Relaxed structures: Hf4Co7Ge6

In Hf4Co7Ge6, one Hf atom in 8 was replaced by Sc, Nb or W. All runs used one cell of 34 atoms, in which the atoms and the lattice relaxed.

Sc substituting for Hf in Hf4Co7Ge6 (Im-3m), 1 in 8, relaxed in r2SCAN:
{"group": "R-3m", "cell": {"a": 11.001, "c": 13.468}, "sites": [["Co", "6c", 0, 0, 0.2489], ["Co", "18f", 0, 0.25, 0], ["Co", "18g", 0, 0.2518, 0.5], ["Ge", "18h", 0.1059, 0.2118, 0.6428], ["Ge", "18h", 0.1061, 0.2122, 0.1437], ["Hf", "3a", 0, 0, 0], ["Hf", "9d", 0, 0.5, 0.5], ["Hf", "9e", 0, 0.5, 0], ["Sc", "3b", 0, 0, 0.5]]}

Sc substituting for Hf in Hf4Co7Ge6 (Im-3m), 1 in 8, relaxed in PBEsol:
{"group": "R-3m", "cell": {"a": 10.953, "c": 13.411}, "sites": [["Co", "6c", 0, 0, 0.2488], ["Co", "18f", 0, 0.2501, 0], ["Co", "18g", 0, 0.2515, 0.5], ["Ge", "18h", 0.1054, 0.2109, 0.6431], ["Ge", "18h", 0.1059, 0.2117, 0.144], ["Hf", "3a", 0, 0, 0], ["Hf", "9d", 0, 0.5, 0.5], ["Hf", "9e", 0, 0.5, 0], ["Sc", "3b", 0, 0, 0.5]]}

Sc substituting for Hf in Hf4Co7Ge6 (Im-3m), 1 in 8, relaxed in HSE06:
{"group": "R-3m", "cell": {"a": 10.975, "c": 13.438}, "sites": [["Co", "6c", 0, 0, 0.249], ["Co", "18f", 0, 0.2503, 0], ["Co", "18g", 0, 0.2518, 0.5], ["Ge", "18h", 0.106, 0.2121, 0.6425], ["Ge", "18h", 0.1063, 0.2126, 0.1434], ["Hf", "3a", 0, 0, 0], ["Hf", "9d", 0, 0.5, 0.5], ["Hf", "9e", 0, 0.5, 0], ["Sc", "3b", 0, 0, 0.5]]}

Nb substituting for Hf in Hf4Co7Ge6 (Im-3m), 1 in 8, spin-polarized, relaxed in r2SCAN (doubtful: the cells may be in different spin or electronic states, so their differences needn't come from the stated change):
{"group": "R-3m", "cell": {"a": 11.067, "c": 13.528}, "sites": [["Co", "6c", 0, 0, 0.2503], ["Co", "18f", 0, 0.2511, 0], ["Co", "18g", 0, 0.249, 0.5], ["Ge", "18h", 0.1027, 0.2053, 0.6448], ["Ge", "18h", 0.104, 0.208, 0.1458], ["Hf", "3a", 0, 0, 0], ["Hf", "9d", 0, 0.5, 0.5], ["Hf", "9e", 0, 0.5, 0], ["Nb", "3b", 0, 0, 0.5]]}

Nb substituting for Hf in Hf4Co7Ge6 (Im-3m), 1 in 8, spin-polarized, relaxed in PBEsol:
{"group": "R-3m", "cell": {"a": 10.931, "c": 13.406}, "sites": [["Co", "6c", 0, 0, 0.251], ["Co", "18f", 0, 0.2486, 0], ["Co", "18g", 0, 0.2503, 0.5], ["Ge", "18h", 0.1045, 0.2089, 0.1433], ["Ge", "18h", 0.1062, 0.2124, 0.6438], ["Hf", "3b", 0, 0, 0.5], ["Hf", "9d", 0, 0.5, 0.5], ["Hf", "9e", 0, 0.5, 0], ["Nb", "3a", 0, 0, 0]]}

W substituting for Hf in Hf4Co7Ge6 (Im-3m), 1 in 8, spin-polarized, relaxed in r2SCAN (doubtful):
{"group": "R-3m", "cell": {"a": 10.985, "c": 13.458}, "sites": [["Co", "6c", 0, 0, 0.2514], ["Co", "18f", 0, 0.2484, 0], ["Co", "18g", 0, 0.2503, 0.5], ["Ge", "18h", 0.1032, 0.2064, 0.1426], ["Ge", "18h", 0.1062, 0.2125, 0.644], ["Hf", "3b", 0, 0, 0.5], ["Hf", "9d", 0, 0.5, 0.5], ["Hf", "9e", 0, 0.5, 0], ["W", "3a", 0, 0, 0]]}

W substituting for Hf in Hf4Co7Ge6 (Im-3m), 1 in 8, spin-polarized, relaxed in PBEsol:
{"group": "R-3m", "cell": {"a": 10.907, "c": 13.404}, "sites": [["Co", "6c", 0, 0, 0.2534], ["Co", "18f", 0, 0.247, 0], ["Co", "18g", 0, 0.251, 0.5], ["Ge", "18h", 0.1027, 0.2054, 0.1427], ["Ge", "18h", 0.1067, 0.2134, 0.6431], ["Hf", "3b", 0, 0, 0.5], ["Hf", "9d", 0, 0.5, 0.5], ["Hf", "9e", 0, 0.5, 0], ["W", "3a", 0, 0, 0]]}
